Computed properties of HfW5N6 (C2/m)

HfW5N6 was derived from ZrNb5N6 (C2/m; itself made from NbN by substitution) by replacing Nb by W, then replacing Zr by Hf.

How was it computed?
GPAW relaxed the cell in PBEsol, with GPAW's PBE PAW data sets, plane waves to 850 eV, Gaussian smearing of 0.1 eV. A copy was also relaxed with the machine-learned potential PET-OMat-S and PBE (VASP).

Computing times, on virtual CPUs of a shared server
Method | k-points | One run
PBEsol (GPAW) | 9×9×5 | 6.2 min on 8 CPUs
PBE (VASP) | 9×9×5 | not given
MS2 (VASP) | 9×9×5 | not given
PET-OMat-S | n/a | under 1 s on 1 CPU
One run is the wall time to compute the 12-atom cell from scratch, at fixed geometry with those k-points, plus any analysis of its bands, orbitals and charges, which differs between methods.

A machine-learned potential finds that this structure, once disturbed, distorts and gains at least 88 meV per atom. The density of states is a broadened average over interpolated bands, and can be 20% or more from the value at the Fermi level itself. The k-mesh alone can make changes of about 3% in the density of states, so its trend here is hardly resolved.

Where are the atoms?
The crystal is monoclinic, C2/m (No. 12), with a = 9.855 Å, b = 4.177 Å, c = 6.317 Å, β = 100.2°. Its sites are N 4i (0.342, 0, 0.180), 2a (0, 0, 0), 4i (0.293, 0, 0.596), 2c (0, 0, 1/2); Hf 2d (0, 1/2, 1/2); W 4i (0.153, 0, 0.302), 4i (0.794, 0, 0.129), 2b (0, 1/2, 0).

What does the calculation predict?
Formation energy (eV/atom): PBEsol gives −0.365, PET-OMat-S gives −0.246, PBE gives −0.210
Volume per atom (Å³): PBEsol gives 10.66, PET-OMat-S gives 11.11, PBE gives 11.00
Bulk modulus (GPa): PET-OMat-S gives 247
Density of states within 0.4 eV of E_F (states/eV per atom): PBEsol gives 0.42, PBE gives 0.42

It has no band gap in PBEsol, and the states at the Fermi level are mainly W d.

What is known of its stability?
At 0 K, PET-OMat-S finds it unstable, with imaginary vibration at the zone centre (down to 263i cm⁻¹).